Relaxed structures: AlN

Biaxial strain was applied to AlN in the (110) plane. Positive strain is tensile. The atoms and the rest of the lattice relaxed, so that the only stress is the imposed one.

AlN (P42/mnm), -2% biaxial strain in the (110) plane, relaxed in r2SCAN (VASP):
{"group": "Cmmm", "cell": {"a": 7.32, "b": 7.558, "c": 3.036}, "sites": [["Al", "4h", 0.176, 0.5, 0.5], ["Al", "4i", 0, 0.1762, 0], ["N", "4g", 0.1839, 0, 0], ["N", "4j", 0, 0.3159, 0.5]]}

AlN (P42/mnm), -2% biaxial strain in the (110) plane, relaxed in PBEsol (VASP):
{"group": "Cmmm", "cell": {"a": 7.337, "b": 7.581, "c": 3.047}, "sites": [["Al", "4h", 0.1764, 0.5, 0.5], ["Al", "4i", 0, 0.1766, 0], ["N", "4g", 0.1836, 0, 0], ["N", "4j", 0, 0.3161, 0.5]]}

AlN (P42/mnm), -2% biaxial strain in the (110) plane, relaxed in LDA (SIESTA):
{"group": "Cmmm", "cell": {"a": 7.261, "b": 7.502, "c": 3.027}, "sites": [["Al", "4h", 0.177, 0.5, 0.5], ["Al", "4i", 0, 0.1773, 0], ["N", "4g", 0.1838, 0, 0], ["N", "4j", 0, 0.316, 0.5]]}

AlN (P42/mnm), -1% biaxial strain in the (110) plane, relaxed in r2SCAN (VASP):
{"group": "Cmmm", "cell": {"a": 7.395, "b": 7.513, "c": 3.067}, "sites": [["Al", "4h", 0.1764, 0.5, 0.5], ["Al", "4i", 0, 0.1765, 0], ["N", "4g", 0.1844, 0, 0], ["N", "4j", 0, 0.3155, 0.5]]}

AlN (P42/mnm), -1% biaxial strain in the (110) plane, relaxed in PBEsol (VASP):
{"group": "Cmmm", "cell": {"a": 7.412, "b": 7.533, "c": 3.078}, "sites": [["Al", "4h", 0.1768, 0.5, 0.5], ["Al", "4i", 0, 0.1769, 0], ["N", "4g", 0.1842, 0, 0], ["N", "4j", 0, 0.3157, 0.5]]}

AlN (P42/mnm), -1% biaxial strain in the (110) plane, relaxed in LDA (SIESTA):
{"group": "Cmmm", "cell": {"a": 7.335, "b": 7.455, "c": 3.057}, "sites": [["Al", "4h", 0.1774, 0.5, 0.5], ["Al", "4i", 0, 0.1775, 0], ["N", "4g", 0.1843, 0, 0], ["N", "4j", 0, 0.3156, 0.5]]}

AlN (P42/mnm), +1% biaxial strain in the (110) plane, relaxed in r2SCAN (VASP):
{"group": "Cmmm", "cell": {"a": 7.427, "b": 7.545, "c": 3.129}, "sites": [["Al", "4g", 0.177, 0, 0], ["Al", "4j", 0, 0.3229, 0.5], ["N", "4h", 0.1853, 0.5, 0.5], ["N", "4i", 0, 0.1853, 0]]}

AlN (P42/mnm), +1% biaxial strain in the (110) plane, relaxed in PBEsol (VASP):
{"group": "Cmmm", "cell": {"a": 7.441, "b": 7.562, "c": 3.14}, "sites": [["Al", "4g", 0.1774, 0, 0], ["Al", "4j", 0, 0.3225, 0.5], ["N", "4h", 0.1852, 0.5, 0.5], ["N", "4i", 0, 0.1852, 0]]}

AlN (P42/mnm), +1% biaxial strain in the (110) plane, relaxed in LDA (SIESTA):
{"group": "Cmmm", "cell": {"a": 7.365, "b": 7.483, "c": 3.119}, "sites": [["Al", "4g", 0.1781, 0, 0], ["Al", "4j", 0, 0.3218, 0.5], ["N", "4h", 0.1853, 0.5, 0.5], ["N", "4i", 0, 0.1853, 0]]}

AlN (P42/mnm), +2% biaxial strain in the (110) plane, relaxed in r2SCAN (VASP):
{"group": "Cmmm", "cell": {"a": 7.386, "b": 7.619, "c": 3.16}, "sites": [["Al", "4g", 0.1773, 0, 0], ["Al", "4j", 0, 0.3226, 0.5], ["N", "4h", 0.1857, 0.5, 0.5], ["N", "4i", 0, 0.1857, 0]]}

AlN (P42/mnm), +2% biaxial strain in the (110) plane, relaxed in PBEsol (VASP):
{"group": "Cmmm", "cell": {"a": 7.397, "b": 7.637, "c": 3.171}, "sites": [["Al", "4g", 0.1777, 0, 0], ["Al", "4j", 0, 0.3222, 0.5], ["N", "4h", 0.1856, 0.5, 0.5], ["N", "4i", 0, 0.1856, 0]]}

AlN (P42/mnm), +2% biaxial strain in the (110) plane, relaxed in LDA (SIESTA):
{"group": "Cmmm", "cell": {"a": 7.323, "b": 7.558, "c": 3.15}, "sites": [["Al", "4g", 0.1785, 0, 0], ["Al", "4j", 0, 0.3215, 0.5], ["N", "4h", 0.1858, 0.5, 0.5], ["N", "4i", 0, 0.1858, 0]]}

AlN (P42/mnm), +2% biaxial strain in the (110) plane, other dimensions held, relaxed in r2SCAN (VASP):
{"group": "Cmmm", "cell": {"a": 7.47, "b": 7.619, "c": 3.16}, "sites": [["Al", "4g", 0.1771, 0, 0], ["Al", "4j", 0, 0.3229, 0.5], ["N", "4h", 0.1852, 0.5, 0.5], ["N", "4i", 0, 0.1852, 0]]}

AlN (P42/mnm), +2% biaxial strain in the (110) plane, other dimensions held, relaxed in PBEsol (VASP):
{"group": "Cmmm", "cell": {"a": 7.487, "b": 7.637, "c": 3.171}, "sites": [["Al", "4g", 0.1774, 0, 0], ["Al", "4j", 0, 0.3225, 0.5], ["N", "4h", 0.1851, 0.5, 0.5], ["N", "4i", 0, 0.1851, 0]]}

AlN (P42/mnm), +2% biaxial strain in the (110) plane, other dimensions held, relaxed in LDA (SIESTA):
{"group": "Cmmm", "cell": {"a": 7.409, "b": 7.558, "c": 3.15}, "sites": [["Al", "4g", 0.1782, 0, 0], ["Al", "4j", 0, 0.3218, 0.5], ["N", "4h", 0.1853, 0.5, 0.5], ["N", "4i", 0, 0.1852, 0]]}
